Relaxed structures: Hf5C4N

In Hf5C4N, every N atom was replaced by O, P or As. Each began in the structure of Hf5C4N, and the atoms and the lattice relaxed within its symmetry.

Hf5C4N (Immm), relaxed in PBEsol (our DFT code):
{"group": "Immm", "cell": {"a": 3.248, "b": 4.582, "c": 16.234}, "sites": [["C", "4j", 0, 0.5, 0.1985], ["C", "4j", 0, 0.5, 0.4011], ["Hf", "2a", 0, 0, 0], ["Hf", "4i", 0, 0, 0.2], ["Hf", "4i", 0, 0, 0.3986], ["N", "2d", 0, 0.5, 0]]}

Hf5C4N (Immm), relaxed in GAM (VASP):
{"group": "Immm", "cell": {"a": 3.262, "b": 4.599, "c": 16.305}, "sites": [["C", "4j", 0, 0.5, 0.1983], ["C", "4j", 0, 0.5, 0.4014], ["Hf", "2a", 0, 0, 0], ["Hf", "4i", 0, 0, 0.2001], ["Hf", "4i", 0, 0, 0.3978], ["N", "2d", 0, 0.5, 0]]}

Hf5C4N (Immm), relaxed in r2SCAN+D3(BJ)-ATM (our DFT code):
{"group": "Immm", "cell": {"a": 3.263, "b": 4.603, "c": 16.316}, "sites": [["C", "4j", 0, 0.5, 0.1982], ["C", "4j", 0, 0.5, 0.4013], ["Hf", "2a", 0, 0, 0], ["Hf", "4i", 0, 0, 0.2], ["Hf", "4i", 0, 0, 0.3983], ["N", "2d", 0, 0.5, 0]]}

Hf5C4N (Immm), relaxed in HSE06 (our DFT code):
{"group": "Immm", "cell": {"a": 3.27, "b": 4.611, "c": 16.347}, "sites": [["C", "4j", 0, 0.5, 0.1982], ["C", "4j", 0, 0.5, 0.4014], ["Hf", "2a", 0, 0, 0], ["Hf", "4i", 0, 0, 0.1999], ["Hf", "4i", 0, 0, 0.3982], ["N", "2d", 0, 0.5, 0]]}

Hf5C4N (Immm), relaxed in HISS (our DFT code):
{"group": "Immm", "cell": {"a": 3.263, "b": 4.602, "c": 16.315}, "sites": [["C", "4j", 0, 0.5, 0.1981], ["C", "4j", 0, 0.5, 0.4014], ["Hf", "2a", 0, 0, 0], ["Hf", "4i", 0, 0, 0.1999], ["Hf", "4i", 0, 0, 0.3981], ["N", "2d", 0, 0.5, 0]]}

Hf5C4O (Immm), relaxed in PBEsol (our DFT code):
{"group": "Immm", "cell": {"a": 3.259, "b": 4.568, "c": 16.311}, "sites": [["C", "4j", 0, 0.5, 0.1981], ["C", "4j", 0, 0.5, 0.4025], ["Hf", "2a", 0, 0, 0], ["Hf", "4i", 0, 0, 0.2], ["Hf", "4i", 0, 0, 0.3928], ["O", "2d", 0, 0.5, 0]]}

Hf5C4O (Immm), relaxed in GAM (VASP):
{"group": "Immm", "cell": {"a": 3.273, "b": 4.584, "c": 16.403}, "sites": [["C", "4j", 0, 0.5, 0.1978], ["C", "4j", 0, 0.5, 0.4034], ["Hf", "2a", 0, 0, 0], ["Hf", "4i", 0, 0, 0.2004], ["Hf", "4i", 0, 0, 0.3913], ["O", "2d", 0, 0.5, 0]]}

Hf5C4O (Immm), relaxed in r2SCAN+D3(BJ)-ATM (our DFT code):
{"group": "Immm", "cell": {"a": 3.272, "b": 4.588, "c": 16.399}, "sites": [["C", "4j", 0, 0.5, 0.1978], ["C", "4j", 0, 0.5, 0.4029], ["Hf", "2a", 0, 0, 0], ["Hf", "4i", 0, 0, 0.2], ["Hf", "4i", 0, 0, 0.3921], ["O", "2d", 0, 0.5, 0]]}

Hf5C4O (Immm), relaxed in HSE06 (our DFT code):
{"group": "Immm", "cell": {"a": 3.279, "b": 4.594, "c": 16.432}, "sites": [["C", "4j", 0, 0.5, 0.1978], ["C", "4j", 0, 0.5, 0.403], ["Hf", "2a", 0, 0, 0], ["Hf", "4i", 0, 0, 0.2001], ["Hf", "4i", 0, 0, 0.3919], ["O", "2d", 0, 0.5, 0]]}

Hf5C4O (Immm), relaxed in HISS (our DFT code):
{"group": "Immm", "cell": {"a": 3.271, "b": 4.584, "c": 16.396}, "sites": [["C", "4j", 0, 0.5, 0.1977], ["C", "4j", 0, 0.5, 0.4031], ["Hf", "2a", 0, 0, 0], ["Hf", "4i", 0, 0, 0.2001], ["Hf", "4i", 0, 0, 0.3918], ["O", "2d", 0, 0.5, 0]]}

Hf5C4P (Immm), relaxed in PBEsol (our DFT code):
{"group": "Immm", "cell": {"a": 3.314, "b": 4.77, "c": 16.792}, "sites": [["C", "4j", 0, 0.5, 0.2029], ["C", "4j", 0, 0.5, 0.3981], ["Hf", "2a", 0, 0, 0], ["Hf", "4i", 0, 0, 0.199], ["Hf", "4i", 0, 0, 0.3864], ["P", "2d", 0, 0.5, 0]]}

Hf5C4P (Immm), relaxed in GAM (VASP):
{"group": "Immm", "cell": {"a": 3.319, "b": 4.777, "c": 16.812}, "sites": [["C", "4j", 0, 0.5, 0.2029], ["C", "4j", 0, 0.5, 0.3985], ["Hf", "2a", 0, 0, 0], ["Hf", "4i", 0, 0, 0.1991], ["Hf", "4i", 0, 0, 0.3869], ["P", "2d", 0, 0.5, 0]]}

Hf5C4P (Immm), relaxed in r2SCAN+D3(BJ)-ATM (our DFT code):
{"group": "Immm", "cell": {"a": 3.332, "b": 4.798, "c": 16.874}, "sites": [["C", "4j", 0, 0.5, 0.2027], ["C", "4j", 0, 0.5, 0.3979], ["Hf", "2a", 0, 0, 0], ["Hf", "4i", 0, 0, 0.1989], ["Hf", "4i", 0, 0, 0.3863], ["P", "2d", 0, 0.5, 0]]}

Hf5C4P (Immm), relaxed in HSE06 (our DFT code):
{"group": "Immm", "cell": {"a": 3.338, "b": 4.808, "c": 16.91}, "sites": [["C", "4j", 0, 0.5, 0.2026], ["C", "4j", 0, 0.5, 0.398], ["Hf", "2a", 0, 0, 0], ["Hf", "4i", 0, 0, 0.1988], ["Hf", "4i", 0, 0, 0.3861], ["P", "2d", 0, 0.5, 0]]}

Hf5C4P (Immm), relaxed in HISS (our DFT code):
{"group": "Immm", "cell": {"a": 3.331, "b": 4.801, "c": 16.872}, "sites": [["C", "4j", 0, 0.5, 0.2026], ["C", "4j", 0, 0.5, 0.398], ["Hf", "2a", 0, 0, 0], ["Hf", "4i", 0, 0, 0.1987], ["Hf", "4i", 0, 0, 0.3861], ["P", "2d", 0, 0.5, 0]]}

Hf5C4As (Immm), relaxed in PBEsol (our DFT code):
{"group": "Immm", "cell": {"a": 3.322, "b": 4.836, "c": 16.95}, "sites": [["As", "2d", 0, 0.5, 0], ["C", "4j", 0, 0.5, 0.204], ["C", "4j", 0, 0.5, 0.3977], ["Hf", "2a", 0, 0, 0], ["Hf", "4i", 0, 0, 0.1984], ["Hf", "4i", 0, 0, 0.3826]]}

Hf5C4As (Immm), relaxed in GAM (VASP):
{"group": "Immm", "cell": {"a": 3.325, "b": 4.861, "c": 17.059}, "sites": [["As", "2d", 0, 0.5, 0], ["C", "4j", 0, 0.5, 0.2045], ["C", "4j", 0, 0.5, 0.398], ["Hf", "2a", 0, 0, 0], ["Hf", "4i", 0, 0, 0.1984], ["Hf", "4i", 0, 0, 0.3814]]}

Hf5C4As (Immm), relaxed in r2SCAN+D3(BJ)-ATM (our DFT code):
{"group": "Immm", "cell": {"a": 3.34, "b": 4.865, "c": 17.026}, "sites": [["As", "2d", 0, 0.5, 0], ["C", "4j", 0, 0.5, 0.2037], ["C", "4j", 0, 0.5, 0.3974], ["Hf", "2a", 0, 0, 0], ["Hf", "4i", 0, 0, 0.1983], ["Hf", "4i", 0, 0, 0.3826]]}

Hf5C4As (Immm), relaxed in HSE06 (our DFT code):
{"group": "Immm", "cell": {"a": 3.346, "b": 4.876, "c": 17.059}, "sites": [["As", "2d", 0, 0.5, 0], ["C", "4j", 0, 0.5, 0.2037], ["C", "4j", 0, 0.5, 0.3974], ["Hf", "2a", 0, 0, 0], ["Hf", "4i", 0, 0, 0.1982], ["Hf", "4i", 0, 0, 0.3826]]}

Hf5C4As (Immm), relaxed in HISS (our DFT code):
{"group": "Immm", "cell": {"a": 3.339, "b": 4.867, "c": 17.016}, "sites": [["As", "2d", 0, 0.5, 0], ["C", "4j", 0, 0.5, 0.2036], ["C", "4j", 0, 0.5, 0.3974], ["Hf", "2a", 0, 0, 0], ["Hf", "4i", 0, 0, 0.1981], ["Hf", "4i", 0, 0, 0.3827]]}
